Relaxed structures: Sn2HfTiO6

In Sn2HfTiO6, every Sn atom was replaced by Mg, Ge or Sr. Each began in the structure of Sn2HfTiO6, and the atoms and the lattice relaxed within its symmetry.

Mg2HfTiO6 (P4/mmm), unstable to distortion according to a learned potential, relaxed in PBEsol (VASP):
{"group": "P4/mmm", "cell": {"a": 3.945, "c": 7.806}, "sites": [["Hf", "1a", 0, 0, 0], ["Mg", "2h", 0.5, 0.5, 0.2778], ["O", "2e", 0, 0.5, 0.5], ["O", "2f", 0, 0.5, 0], ["O", "2g", 0, 0, 0.2618], ["Ti", "1b", 0, 0, 0.5]]}

Ge2HfTiO6 (P4/mmm), held on the lattice of Sn2HfTiO6, relaxed in PBEsol (VASP):
{"group": "P4/mmm", "cell": {"a": 4.02, "c": 7.951}, "sites": [["Ge", "2h", 0.5, 0.5, 0.2709], ["Hf", "1a", 0, 0, 0], ["O", "2e", 0, 0.5, 0.5], ["O", "2f", 0, 0.5, 0], ["O", "2g", 0, 0, 0.2621], ["Ti", "1b", 0, 0, 0.5]]}
